Relaxed structures: Sr3CaFe4O12

One point defect at a time was put into Sr3CaFe4O12: O vacancy (site 2 of 3); Sr vacancy (site 2 of 3). The perfect cell has 40 atoms. Its lattice was held, and the atoms relaxed.

A neutral O vacancy (site 2 of 3) in Sr3CaFe4O12 (P4/mmm), 40-atom cell, spin-polarized, relaxed in r2SCAN:
{"group": "Fmmm", "cell": {"a": 10.78, "b": 10.78, "c": 15.213}, "sites": [["Ca", "8c", 0, 0.25, 0.25], ["Fe", "8i", 0, 0, 0.132], ["Fe", "8i", 0, 0, 0.3748], ["Fe", "16j", 0.25, 0.25, 0.1244], ["O", "4b", 0, 0, 0.5], ["O", "8e", 0.25, 0.25, 0], ["O", "8f", 0.25, 0.25, 0.25], ["O", "8i", 0, 0, 0.2533], ["O", "32p", 0.1194, 0.12, 0.1189], ["O", "32p", 0.1224, 0.1247, 0.373], ["Sr", "8d", 0.25, 0, 0.25], ["Sr", "8g", 0.2426, 0, 0.5], ["Sr", "8h", 0, 0.243, 0.5]]}

A neutral O vacancy (site 2 of 3) in Sr3CaFe4O12 (P4/mmm), 40-atom cell, spin-polarized, relaxed in PBEsol:
{"group": "Fmmm", "cell": {"a": 10.651, "b": 10.651, "c": 15.052}, "sites": [["Ca", "8c", 0, 0.25, 0.25], ["Fe", "8i", 0, 0, 0.1327], ["Fe", "8i", 0, 0, 0.3749], ["Fe", "16j", 0.25, 0.25, 0.1245], ["O", "4b", 0, 0, 0.5], ["O", "8e", 0.25, 0.25, 0], ["O", "8f", 0.25, 0.25, 0.25], ["O", "8i", 0, 0, 0.2535], ["O", "32p", 0.1217, 0.1223, 0.1197], ["O", "32p", 0.1241, 0.1266, 0.3729], ["Sr", "8d", 0.25, 0, 0.25], ["Sr", "8g", 0.2426, 0, 0.5], ["Sr", "8h", 0, 0.2431, 0.5]]}

A neutral Sr vacancy (site 2 of 3) in Sr3CaFe4O12 (P4/mmm), 40-atom cell, spin-polarized, relaxed in r2SCAN:
{"group": "I4/mmm", "cell": {"a": 7.623, "c": 15.213}, "sites": [["Ca", "4c", 0, 0.5, 0], ["Fe", "16m", 0.2464, 0.2464, 0.1223], ["O", "8f", 0.25, 0.25, 0.25], ["O", "8h", 0.2456, 0.2456, 0.5], ["O", "16n", 0, 0.2519, 0.377], ["O", "16n", 0, 0.2572, 0.1259], ["Sr", "2b", 0, 0, 0.5], ["Sr", "4d", 0, 0.5, 0.25], ["Sr", "4e", 0, 0, 0.249]]}

A neutral Sr vacancy (site 2 of 3) in Sr3CaFe4O12 (P4/mmm), 40-atom cell, spin-polarized, relaxed in PBEsol:
{"group": "I4/mmm", "cell": {"a": 7.532, "c": 15.052}, "sites": [["Ca", "4c", 0, 0.5, 0], ["Fe", "16m", 0.2463, 0.2463, 0.1223], ["O", "8f", 0.25, 0.25, 0.25], ["O", "8h", 0.246, 0.246, 0.5], ["O", "16n", 0, 0.2519, 0.3769], ["O", "16n", 0, 0.2567, 0.1257], ["Sr", "2b", 0, 0, 0.5], ["Sr", "4d", 0, 0.5, 0.25], ["Sr", "4e", 0, 0, 0.2494]]}
